Relaxed structures: Sn4SiCGe4

Hydrostatic pressure was applied to Sn4SiCGe4. The atoms and the lattice relaxed at each pressure.

Sn4SiCGe4 (P1), at 1 GPa, relaxed in r2SCAN (VASP):
10
Lattice="-4.6209 -5.2677 0.0019 6.9573 0.0038 -0.0024 -1.2076 2.6687 6.439" pbc="T T T"
Sn 1.191 -2.615 0.043
Ge 3.591 -3.264 0.831
Sn 4.453 -0.875 1.51
Ge 0.035 -1.4 2.052
Si 1.495 0.438 2.657
C 3.279 0.072 3.172
Sn -0.115 -3.405 3.761
Ge 0.11 1.504 4.307
Sn -3.631 -1.351 4.912
Ge -1.267 -2.097 5.726

Sn4SiCGe4 (P1), at 1 GPa, relaxed in PBEsol (GPAW):
10
Lattice="-4.6041 -5.2544 -0.003 6.9386 -0.002 0.0021 -1.2024 2.6672 6.4162" pbc="T T T"
Sn 1.187 -2.612 0.047
Ge 3.588 -3.257 0.83
Sn 4.439 -0.87 1.511
Ge 0.029 -1.398 2.051
Si 1.503 0.43 2.649
C 3.285 0.069 3.164
Sn -0.109 -3.41 3.745
Ge 0.113 1.507 4.292
Sn -3.623 -1.335 4.884
Ge -1.264 -2.09 5.696

Sn4SiCGe4 (P1), at 2 GPa, relaxed in r2SCAN (VASP):
10
Lattice="-4.6003 -5.2448 0.0017 6.9274 0.0029 -0.0022 -1.2025 2.6576 6.4114" pbc="T T T"
Sn 1.185 -2.603 0.044
Ge 3.577 -3.252 0.828
Sn 4.434 -0.872 1.503
Ge 0.033 -1.392 2.044
Si 1.488 0.435 2.645
C 3.267 0.071 3.158
Sn -0.112 -3.391 3.745
Ge 0.111 1.498 4.288
Sn -3.616 -1.344 4.891
Ge -1.261 -2.088 5.7

Sn4SiCGe4 (P1), at 2 GPa, relaxed in PBEsol (GPAW):
10
Lattice="-4.5816 -5.2292 -0.0012 6.9055 -0.0026 0.0005 -1.1983 2.6538 6.3878" pbc="T T T"
Sn 1.18 -2.598 0.048
Ge 3.571 -3.244 0.827
Sn 4.416 -0.867 1.501
Ge 0.026 -1.391 2.043
Si 1.495 0.428 2.636
C 3.271 0.067 3.15
Sn -0.106 -3.394 3.73
Ge 0.114 1.499 4.273
Sn -3.61 -1.328 4.865
Ge -1.259 -2.082 5.67

Sn4SiCGe4 (P1), at 3 GPa, relaxed in r2SCAN (VASP):
10
Lattice="-4.5809 -5.2236 0.0015 6.899 0.002 -0.002 -1.1978 2.6473 6.3853" pbc="T T T"
Sn 1.179 -2.592 0.045
Ge 3.563 -3.24 0.826
Sn 4.416 -0.869 1.496
Ge 0.032 -1.386 2.037
Si 1.482 0.433 2.633
C 3.255 0.071 3.146
Sn -0.109 -3.379 3.73
Ge 0.111 1.492 4.271
Sn -3.603 -1.338 4.872
Ge -1.255 -2.081 5.675

Sn4SiCGe4 (P1), at 3 GPa, relaxed in PBEsol (GPAW):
10
Lattice="-4.5612 -5.2061 0.0004 6.8751 -0.003 -0.0009 -1.1946 2.6414 6.361" pbc="T T T"
Sn 1.173 -2.585 0.049
Ge 3.555 -3.232 0.823
Sn 4.395 -0.864 1.492
Ge 0.023 -1.384 2.036
Si 1.487 0.425 2.624
C 3.258 0.066 3.136
Sn -0.103 -3.38 3.715
Ge 0.115 1.492 4.255
Sn -3.597 -1.322 4.847
Ge -1.254 -2.075 5.645

Sn4SiCGe4 (P1), at 4 GPa, relaxed in r2SCAN (VASP):
10
Lattice="-4.5625 -5.2034 0.0013 6.8722 0.0013 -0.0018 -1.1932 2.6375 6.3608" pbc="T T T"
Sn 1.174 -2.582 0.046
Ge 3.55 -3.229 0.823
Sn 4.398 -0.867 1.489
Ge 0.03 -1.379 2.031
Si 1.476 0.431 2.623
C 3.243 0.07 3.134
Sn -0.106 -3.367 3.715
Ge 0.112 1.487 4.254
Sn -3.59 -1.332 4.854
Ge -1.25 -2.073 5.652

Sn4SiCGe4 (P1), at 4 GPa, relaxed in PBEsol (GPAW):
10
Lattice="-4.5423 -5.1856 0.0003 6.8478 -0.004 -0.0008 -1.1901 2.6316 6.3357" pbc="T T T"
Sn 1.168 -2.575 0.05
Ge 3.542 -3.221 0.821
Sn 4.377 -0.861 1.484
Ge 0.021 -1.377 2.029
Si 1.481 0.423 2.614
C 3.247 0.065 3.124
Sn -0.099 -3.368 3.7
Ge 0.116 1.487 4.238
Sn -3.584 -1.315 4.828
Ge -1.249 -2.067 5.62
